Relaxed structures: HfSnO4

In HfSnO4, every Sn atom was replaced by Si, Ti or Zr. Each began in the structure of HfSnO4, and the atoms and the lattice relaxed within its symmetry.

HfSnO4 (P21/m), relaxed in r2SCAN (VASP):
{"group": "P2_1/m", "cell": {"a": 5.916, "b": 3.463, "c": 7.195, "beta": 110.94}, "sites": [["Hf", "2e", 0.221, 0.25, 0.9581], ["O", "2e", 0.0821, 0.25, 0.6516], ["O", "2e", 0.1557, 0.75, 0.0759], ["O", "2e", 0.3383, 0.25, 0.4169], ["O", "2e", 0.4128, 0.75, 0.8486], ["Sn", "2e", 0.275, 0.75, 0.5425]]}

HfSiO4 (P21/m), relaxed in r2SCAN (VASP):
{"group": "P2_1/m", "cell": {"a": 5.731, "b": 3.524, "c": 6.827, "beta": 113.13}, "sites": [["Hf", "2e", 0.2712, 0.75, 0.0797], ["O", "2e", 0.1143, 0.25, 0.9539], ["O", "2e", 0.1258, 0.25, 0.5347], ["O", "2e", 0.3292, 0.75, 0.3774], ["O", "2e", 0.4051, 0.75, 0.8087], ["Si", "2e", 0.2034, 0.75, 0.5505]]}

HfSiO4 (P21/m), relaxed in PBEsol (VASP):
{"group": "P2_1/m", "cell": {"a": 5.703, "b": 3.519, "c": 6.835, "beta": 113.0}, "sites": [["Hf", "2e", 0.271, 0.75, 0.0787], ["O", "2e", 0.1126, 0.25, 0.9509], ["O", "2e", 0.1272, 0.25, 0.5358], ["O", "2e", 0.3329, 0.75, 0.3769], ["O", "2e", 0.4084, 0.75, 0.8108], ["Si", "2e", 0.206, 0.75, 0.5512]]}

HfSiO4 (P21/m), relaxed in LDA (GPAW):
{"group": "P2_1/m", "cell": {"a": 5.65, "b": 3.489, "c": 6.807, "beta": 112.99}, "sites": [["Hf", "2e", 0.2722, 0.75, 0.0782], ["O", "2e", 0.1108, 0.25, 0.9461], ["O", "2e", 0.1283, 0.25, 0.5367], ["O", "2e", 0.337, 0.75, 0.3776], ["O", "2e", 0.4117, 0.75, 0.812], ["Si", "2e", 0.2081, 0.75, 0.5514]]}

HfTiO4 (P21/m), unstable to distortion according to a learned potential, relaxed in r2SCAN (VASP):
{"group": "P2_1/m", "cell": {"a": 5.684, "b": 3.374, "c": 7.163, "beta": 110.54}, "sites": [["Hf", "2e", 0.2156, 0.25, 0.944], ["O", "2e", 0.064, 0.25, 0.6431], ["O", "2e", 0.1639, 0.75, 0.0828], ["O", "2e", 0.3496, 0.25, 0.4454], ["O", "2e", 0.4103, 0.75, 0.8385], ["Ti", "2e", 0.2802, 0.75, 0.5462]]}

HfTiO4 (P21/m), unstable to distortion according to a learned potential, relaxed in PBEsol (VASP):
{"group": "P2_1/m", "cell": {"a": 5.631, "b": 3.351, "c": 7.173, "beta": 110.13}, "sites": [["Hf", "2e", 0.2151, 0.25, 0.9421], ["O", "2e", 0.0658, 0.25, 0.6419], ["O", "2e", 0.165, 0.75, 0.085], ["O", "2e", 0.3496, 0.25, 0.444], ["O", "2e", 0.41, 0.75, 0.839], ["Ti", "2e", 0.2809, 0.75, 0.5481]]}

HfTiO4 (P21/m), unstable to distortion according to a learned potential, relaxed in LDA (GPAW):
{"group": "P2_1/m", "cell": {"a": 5.583, "b": 3.316, "c": 7.118, "beta": 109.85}, "sites": [["Hf", "2e", 0.2157, 0.25, 0.9417], ["O", "2e", 0.0684, 0.25, 0.6405], ["O", "2e", 0.166, 0.75, 0.0883], ["O", "2e", 0.3489, 0.25, 0.4409], ["O", "2e", 0.4097, 0.75, 0.8388], ["Ti", "2e", 0.2805, 0.75, 0.5479]]}

HfZrO4 (P21/m), relaxed in r2SCAN (VASP):
{"group": "P2_1/m", "cell": {"a": 5.836, "b": 3.469, "c": 7.338, "beta": 109.99}, "sites": [["Hf", "2e", 0.2195, 0.25, 0.9515], ["O", "2e", 0.0867, 0.25, 0.6526], ["O", "2e", 0.1554, 0.75, 0.0743], ["O", "2e", 0.3416, 0.25, 0.4207], ["O", "2e", 0.4165, 0.75, 0.8524], ["Zr", "2e", 0.281, 0.75, 0.5506]]}

HfZrO4 (P21/m), relaxed in PBEsol (VASP):
{"group": "P2_1/m", "cell": {"a": 5.782, "b": 3.446, "c": 7.355, "beta": 109.74}, "sites": [["Hf", "2e", 0.2187, 0.25, 0.9494], ["O", "2e", 0.0872, 0.25, 0.6513], ["O", "2e", 0.1564, 0.75, 0.0766], ["O", "2e", 0.341, 0.25, 0.4195], ["O", "2e", 0.4151, 0.75, 0.853], ["Zr", "2e", 0.2818, 0.75, 0.5522]]}

HfZrO4 (P21/m), relaxed in LDA (GPAW):
{"group": "P2_1/m", "cell": {"a": 5.739, "b": 3.412, "c": 7.263, "beta": 109.65}, "sites": [["Hf", "2e", 0.2193, 0.25, 0.9494], ["O", "2e", 0.0871, 0.25, 0.6496], ["O", "2e", 0.1577, 0.75, 0.0806], ["O", "2e", 0.3421, 0.25, 0.4196], ["O", "2e", 0.4131, 0.75, 0.8516], ["Zr", "2e", 0.2811, 0.75, 0.5504]]}

HfTiO4 (P21/m), held on the lattice of HfSnO4, relaxed in r2SCAN (VASP):
{"group": "P2_1/m", "cell": {"a": 5.916, "b": 3.463, "c": 7.195, "beta": 110.94}, "sites": [["Hf", "2e", 0.2141, 0.25, 0.9448], ["O", "2e", 0.0493, 0.25, 0.6464], ["O", "2e", 0.1573, 0.75, 0.0694], ["O", "2e", 0.3573, 0.25, 0.4635], ["O", "2e", 0.4118, 0.75, 0.8351], ["Ti", "2e", 0.2817, 0.75, 0.5441]]}

HfTiO4 (P21/m), held on the lattice of HfSnO4, relaxed in PBEsol (VASP):
{"group": "P2_1/m", "cell": {"a": 5.877, "b": 3.446, "c": 7.228, "beta": 110.58}, "sites": [["Hf", "2e", 0.2134, 0.25, 0.9425], ["O", "2e", 0.0497, 0.25, 0.6453], ["O", "2e", 0.1574, 0.75, 0.0704], ["O", "2e", 0.3589, 0.25, 0.4655], ["O", "2e", 0.4113, 0.75, 0.8359], ["Ti", "2e", 0.2818, 0.75, 0.5465]]}

HfTiO4 (P21/m), held on the lattice of HfSnO4, relaxed in LDA (GPAW):
{"group": "P2_1/m", "cell": {"a": 5.835, "b": 3.419, "c": 7.123, "beta": 110.57}, "sites": [["Hf", "2e", 0.2151, 0.25, 0.9442], ["O", "2e", 0.054, 0.25, 0.6439], ["O", "2e", 0.1586, 0.75, 0.0752], ["O", "2e", 0.3577, 0.25, 0.4615], ["O", "2e", 0.4104, 0.75, 0.8362], ["Ti", "2e", 0.2806, 0.75, 0.545]]}
